Relaxed structures: Sc3AlN4

One point defect at a time was put into strained Sc3AlN4: N vacancy (site 3 of 3); Sc-on-Al antisite; Al-on-Sc antisite (site 2 of 2). The perfect cell has 32 atoms. Its lattice was held, and the atoms relaxed.

A neutral N vacancy (site 3 of 3) in Sc3AlN4 (Pmmm), under +0.75% of biaxial strain in the (100) plane ({110} on the underlying cubic axes), 32-atom cell, relaxed in PBEsol (Quantum ESPRESSO):
{"group": "Fmmm", "cell": {"a": 8.901, "b": 12.312, "c": 12.421}, "sites": [["Al", "8d", 0.25, 0, 0.25], ["Al", "8f", 0.25, 0.25, 0.25], ["N", "4a", 0, 0, 0], ["N", "8c", 0, 0.25, 0.25], ["N", "8h", 0, 0.2481, 0.5], ["N", "8i", 0, 0, 0.2513], ["N", "32p", 0.2495, 0.1243, 0.3673], ["Sc", "8e", 0.25, 0.25, 0], ["Sc", "8g", 0.242, 0, 0], ["Sc", "16m", 0, 0.1249, 0.1272], ["Sc", "16m", 0, 0.1282, 0.3691]]}

A neutral Al-on-Sc antisite (site 2 of 2) in Sc3AlN4 (Pmmm), under +0.75% of biaxial strain in the (100) plane ({110} on the underlying cubic axes), 32-atom cell, relaxed in PBEsol (Quantum ESPRESSO):
{"group": "Fmmm", "cell": {"a": 8.901, "b": 12.312, "c": 12.421}, "sites": [["Al", "4a", 0, 0, 0], ["Al", "8c", 0, 0.25, 0.25], ["Al", "8i", 0, 0, 0.2478], ["N", "8d", 0.25, 0, 0.25], ["N", "8e", 0.25, 0.25, 0], ["N", "8f", 0.25, 0.25, 0.25], ["N", "8g", 0.2463, 0, 0], ["N", "16m", 0, 0.1199, 0.1284], ["N", "16m", 0, 0.126, 0.3666], ["Sc", "4b", 0, 0, 0.5], ["Sc", "8h", 0, 0.2472, 0], ["Sc", "32p", 0.249, 0.1243, 0.1271]]}
